Sb4GaN5 (R3m)

This crystal was modelled from In4GaN5 (R3m; itself made from InN by substitution) by replacing In by Al, then replacing Al by Sb.

PBEsol: plane-wave DFT (VASP), gave the structure
PET-MAD-S 1.6: machine-learned potential, relaxed for itself

Computing times, on virtual CPUs of a shared server
Method | k-points | One run
PBEsol (VASP) | 10×10×10 | 3 min on 2 CPUs
SCAN (VASP) | 10×10×10 | 35 min on 2 CPUs
PET-MAD-S 1.6 | n/a | under 1 s on 1 CPU
One run is the wall time to compute the 10-atom cell from scratch, at fixed geometry with those k-points, plus any analysis of its bands, orbitals and charges, which differs between methods.

An atom moved by 1.0 Å as the cell relaxed, so its bonds may not be those that it was built with. The cell's proportions changed by 53% as it relaxed. A machine-learned potential finds that this structure, once disturbed, distorts and gains at least 34 meV per atom.

The crystal is trigonal (R3m). Its primitive cell in extended XYZ format, in Å:
10
Lattice="-3.2334 0 0 1.6167 -2.8002 0 0 -1.8668 20.1335" pbc="T T T"
N 0 -1.867 16.167
N 0 -3.734 13.721
N -1.617 -2.8 9.393
N 0 -1.867 5.046
N -1.617 -0.933 0.683
Ga 0 -3.734 15.934
Sb 0 -1.867 19.768
Sb -1.617 -2.8 12.644
Sb 0 -1.867 8.345
Sb -1.617 -0.933 3.999

Property | Method and value
Band gap (eV) | PBEsol gives 0.30
Formation energy (eV/atom) | PBEsol gives 0.413, PET-MAD-S 1.6 gives 0.468
Volume per atom (Å³) | PBEsol gives 18.23, PET-MAD-S 1.6 gives 20.16

In PBEsol the gap is indirect; the valence edge is mainly N p; the conduction edge is mainly N p.

At 0 K, PET-MAD-S 1.6 finds a vibration that is very soft or unstable. In PBEsol it is unstable against its elements.